Relaxed structures: RhGeTe

Films of RhGeTe were cut with (001), (010) or (100) faces. Each has the bulk's composition, and bare surfaces. The in-plane lattice was held at the bulk's, and all atoms relaxed.

RhGeTe (Pbca), relaxed in r2SCAN+D3(BJ):
{"group": "Pbca", "cell": {"a": 6.361, "b": 6.395, "c": 11.527}, "sites": [["Ge", "8c", 0.155, 0.7332, 0.5702], ["Rh", "8c", 0.003, 0.1119, 0.1108], ["Te", "8c", 0.1159, 0.5029, 0.8265]]}

The (001) surface of RhGeTe (Pbca), 11.5 Å film, relaxed in r2SCAN:
24
Lattice="6.3908 0 0 0 6.4266 0 0 0 22.7169" pbc="T T F"
Te 5.681 0.047 6.38
Te 3.905 3.26 6.38
Rh 0 2.422 7.257
Rh 3.196 5.636 7.257
Ge 2.243 1.499 7.611
Ge 0.952 4.713 7.611
Ge 5.401 1.72 9.275
Ge 4.185 4.933 9.275
Rh 3.21 0.74 9.751
Rh 6.376 3.953 9.751
Te 2.45 3.212 10.475
Te 0.745 6.425 10.475
Te 5.646 3.212 12.242
Te 3.94 6.425 12.242
Rh 0.014 0.74 12.966
Rh 3.181 3.953 12.966
Ge 2.206 1.72 13.442
Ge 0.99 4.933 13.442
Ge 5.439 1.499 15.106
Ge 4.147 4.713 15.106
Rh 3.195 2.422 15.46
Rh 0 5.636 15.46
Te 2.485 0.047 16.337
Te 0.71 3.26 16.337

The (001) surface of RhGeTe (Pbca), 11.5 Å film, relaxed in PBEsol:
24
Lattice="6.3479 0 0 0 6.3837 0 0 0 22.7169" pbc="T T F"
Te 5.612 0.076 6.474
Te 3.91 3.268 6.474
Rh 6.338 2.437 7.296
Rh 3.184 5.629 7.296
Ge 2.21 1.499 7.646
Ge 0.964 4.691 7.646
Ge 5.346 1.69 9.301
Ge 4.176 4.882 9.301
Rh 3.175 0.711 9.779
Rh 6.347 3.903 9.779
Te 2.432 3.163 10.488
Te 0.742 6.355 10.488
Te 5.606 3.163 12.229
Te 3.916 6.355 12.229
Rh 0.001 0.711 12.938
Rh 3.173 3.903 12.938
Ge 2.172 1.69 13.416
Ge 1.002 4.882 13.416
Ge 5.384 1.499 15.071
Ge 4.138 4.691 15.071
Rh 3.164 2.437 15.421
Rh 0.01 5.629 15.421
Te 2.438 0.076 16.243
Te 0.736 3.268 16.243

The (010) surface of RhGeTe (Pbca), 9.6 Å film, relaxed in r2SCAN:
36
Lattice="11.6046 0 0 0 6.3908 0 0 0 22.3675" pbc="T T F"
Ge 6.281 1.83 6.854
Ge 11.126 5.025 6.854
Te 9.609 2.453 7.771
Te 2.116 2.836 7.842
Te 7.798 5.649 7.771
Te 3.686 6.031 7.842
Rh 4.566 2.037 8.509
Rh 1.237 5.232 8.509
Rh 7.173 3.179 8.621
Rh 10.234 6.374 8.621
Ge 0.658 1.021 9.407
Ge 5.144 4.217 9.407
Ge 6.617 0.932 9.595
Ge 10.79 4.128 9.595
Rh 1.276 3.037 10.523
Rh 4.526 6.232 10.523
Te 9.56 0.852 11.212
Te 3.758 2.344 11.156
Te 7.847 4.047 11.212
Te 2.045 5.539 11.156
Rh 7.079 0.159 11.844
Rh 10.328 3.354 11.844
Ge 0.814 2.263 12.773
Ge 4.988 5.458 12.773
Ge 6.461 2.174 12.961
Ge 10.946 5.369 12.961
Rh 1.371 0.016 13.747
Rh 4.432 3.212 13.747
Rh 10.368 1.158 13.859
Rh 7.039 4.354 13.859
Te 7.919 0.36 14.525
Te 9.488 3.555 14.525
Te 3.806 0.742 14.596
Te 1.996 3.937 14.596
Ge 0.478 1.365 15.513
Ge 5.324 4.561 15.513

The (010) surface of RhGeTe (Pbca), 9.6 Å film, relaxed in PBEsol:
36
Lattice="11.4657 0 0 0 6.3479 0 0 0 22.3675" pbc="T T F"
Ge 6.227 1.726 6.896
Ge 10.972 4.9 6.896
Te 9.489 2.419 7.774
Te 7.709 5.593 7.774
Te 2.1 2.848 7.874
Te 3.633 6.022 7.874
Rh 4.51 2.042 8.543
Rh 1.223 5.216 8.543
Rh 7.103 3.159 8.632
Rh 10.096 6.333 8.632
Ge 0.64 1.041 9.422
Ge 5.093 4.214 9.422
Ge 6.562 0.942 9.621
Ge 10.637 4.116 9.621
Rh 1.266 3.053 10.523
Rh 4.466 6.227 10.523
Te 9.451 0.826 11.185
Te 3.718 2.348 11.182
Te 7.747 4 11.185
Te 2.014 5.522 11.182
Rh 6.999 0.121 11.845
Rh 10.199 3.295 11.845
Ge 0.829 2.232 12.747
Ge 4.904 5.406 12.747
Ge 6.373 2.133 12.945
Ge 10.825 5.307 12.945
Rh 1.37 0.015 13.736
Rh 4.363 3.189 13.736
Rh 10.243 1.132 13.825
Rh 6.956 4.306 13.825
Te 7.833 0.326 14.493
Te 9.366 3.5 14.493
Te 3.756 0.755 14.594
Te 1.977 3.929 14.594
Ge 0.494 1.448 15.471
Ge 5.239 4.622 15.471

The (100) surface of RhGeTe (Pbca), 9.5 Å film, relaxed in r2SCAN:
36
Lattice="6.4266 0 0 0 11.6046 0 0 0 21.3506" pbc="T T F"
Ge 5.009 0.754 6.578
Ge 4.63 6.556 6.578
Te 6.35 3.725 6.728
Te 3.289 9.528 6.728
Rh 0.643 1.267 7.678
Rh 3.937 4.555 7.656
Rh 2.57 7.07 7.678
Rh 5.702 10.357 7.656
Te 3.149 2.02 8.08
Te 0.064 7.823 8.08
Ge 1.645 4.952 8.465
Ge 1.568 10.755 8.465
Ge 4.954 5.02 9.698
Ge 4.686 10.822 9.698
Te 6.38 2.021 9.986
Te 3.26 7.823 9.986
Rh 3.915 1.3 10.666
Rh 0.701 4.503 10.684
Rh 5.725 7.102 10.666
Rh 2.512 10.305 10.684
Te 3.166 3.781 11.365
Te 0.047 9.584 11.365
Ge 1.74 0.783 11.652
Ge 1.473 6.585 11.652
Ge 4.859 0.85 12.885
Ge 4.781 6.652 12.885
Te 6.363 3.782 13.271
Te 3.277 9.584 13.271
Rh 0.724 1.248 13.694
Rh 3.857 4.535 13.673
Rh 2.489 7.05 13.694
Rh 5.783 10.337 13.673
Te 3.137 2.077 14.622
Te 0.076 7.879 14.622
Ge 1.796 5.049 14.772
Ge 1.417 10.851 14.772

The (100) surface of RhGeTe (Pbca), 9.5 Å film, relaxed in PBEsol:
36
Lattice="6.3837 0 0 0 11.4657 0 0 0 21.3506" pbc="T T F"
Ge 4.953 0.738 6.598
Ge 4.622 6.471 6.598
Te 6.268 3.647 6.756
Te 3.308 9.38 6.756
Rh 0.629 1.239 7.699
Rh 3.887 4.475 7.651
Rh 2.563 6.972 7.699
Rh 5.688 10.208 7.651
Te 3.1 1.987 8.114
Te 0.092 7.72 8.114
Ge 1.613 4.874 8.485
Ge 1.579 10.606 8.485
Ge 4.913 4.958 9.678
Ge 4.663 10.691 9.678
Te 6.314 1.994 9.995
Te 3.261 7.727 9.995
Rh 3.867 1.293 10.651
Rh 0.675 4.44 10.699
Rh 5.709 7.026 10.651
Rh 2.517 10.172 10.699
Te 3.122 3.739 11.356
Te 0.069 9.472 11.356
Ge 1.721 0.774 11.672
Ge 1.471 6.507 11.672
Ge 4.805 0.859 12.866
Ge 4.771 6.592 12.866
Te 6.292 3.746 13.237
Te 3.283 9.478 13.237
Rh 0.696 1.257 13.699
Rh 3.821 4.494 13.652
Rh 2.496 6.99 13.699
Rh 5.755 10.227 13.652
Te 3.076 2.086 14.595
Te 0.116 7.819 14.595
Ge 1.762 4.995 14.753
Ge 1.43 10.728 14.753

The (100) surface of RhGeTe (Pbca), 9.5 Å film, relaxed in r2SCAN+D3(BJ):
36
Lattice="6.3955 0 0 0 11.5268 0 0 0 21.3506" pbc="T T F"
Ge 4.98 0.756 6.563
Ge 4.613 6.52 6.563
Te 6.333 3.714 6.72
Te 3.26 9.478 6.72
Rh 0.644 1.263 7.678
Rh 3.917 4.525 7.654
Rh 2.554 7.026 7.678
Rh 5.676 10.288 7.654
Te 3.139 2.006 8.095
Te 0.058 7.769 8.095
Ge 1.636 4.917 8.472
Ge 1.562 10.68 8.472
Ge 4.925 4.981 9.697
Ge 4.668 10.745 9.697
Te 6.349 2.005 9.983
Te 3.244 7.769 9.983
Rh 3.895 1.293 10.665
Rh 0.697 4.47 10.685
Rh 5.698 7.057 10.665
Rh 2.5 10.233 10.685
Te 3.151 3.758 11.367
Te 0.046 9.521 11.367
Ge 1.727 0.782 11.653
Ge 1.471 6.546 11.653
Ge 4.834 0.847 12.878
Ge 4.76 6.61 12.878
Te 6.337 3.757 13.255
Te 3.256 9.521 13.255
Rh 0.719 1.238 13.697
Rh 3.841 4.501 13.673
Rh 2.478 7.002 13.697
Rh 5.752 10.264 13.673
Te 3.135 2.049 14.63
Te 0.063 7.812 14.63
Ge 1.783 5.007 14.787
Ge 1.415 10.77 14.787
